Ba3SrCd2S6 (Cm)

Ba3SrCd2S6 was built from Ba2CaS3 (P-3m1) by replacing 25% of the Ba by Sr in an ordered pattern, then replacing Ca by Cd.

The geometry is from r2SCAN (our DFT code, 500 eV cutoff) under symmetry constraints. Single-point runs followed with the hybrid HSE06 (our DFT code). Values from PBEsol (our DFT code) follow a separate relaxation.

Computing times, on virtual CPUs of a shared AMD EPYC server
Method | k-points | One run
r2SCAN (our DFT code) | 6×4×6 | 3.5 min on 1 CPU
PBEsol (our DFT code) | 6×4×6 | 2.3 min on 1 CPU
HLE17 (VASP) | 6×4×6 | not given
r2SCAN+D4+SOC (our DFT code) | 6×4×6 | 2.7 min on 4 CPUs
HISS (our DFT code) | 4×2×4 | 93 s on 2 CPUs
HSE06 (our DFT code) | 4×2×4 | 86 s on 2 CPUs
One run is the wall time to compute the 12-atom cell from scratch, at fixed geometry with those k-points, plus any analysis of its bands, orbitals and charges, which differs between methods.

A machine-learned potential finds that this structure, once disturbed, distorts and gains at least 38 meV per atom. The formation energy's elemental references include the S8 molecule.

The crystal is monoclinic, Cm (No. 8), with a = 21.672 Å, b = 4.191 Å, c = 7.854 Å, β = 109.2°. Its sites are S 2a (0.2479, 0, 0.242), 2a (0.7459, 0, 0.756), 2a (0.4322, 0, 0.051), 2a (0.9300, 0, 0.582), 2a (0.5736, 0, 0.914), 2a (0.0733, 0, 0.463); Cd 2a (0.9886, 0, 0.941), 2a (0.5137, 0, 0.556); Sr 2a (0.1635, 0, 0.845); Ba 2a (0.6514, 0, 0.330), 2a (0.8460, 0, 0.165), 2a (0.3341, 0, 0.654).

Property | r2SCAN | HSE06 | PBEsol
Band gap (eV) | 2.59 | 3.05 | 2.08
Formation energy (eV/atom) | −1.827 | n/a | −1.586
Volume per atom (Å³) | 28.07 | n/a | 26.88
Mean static permittivity | 14.7 | n/a | 15.8
Harmonic-mean electron mass (m_e) | 0.325 | n/a | 0.276
Mean electronic permittivity | 5.12 | n/a | 5.93

In r2SCAN the valence edge is mainly S p.

At 0 K, r2SCAN finds no imaginary vibration at the zone centre, though PBEsol finds it unstable against strain.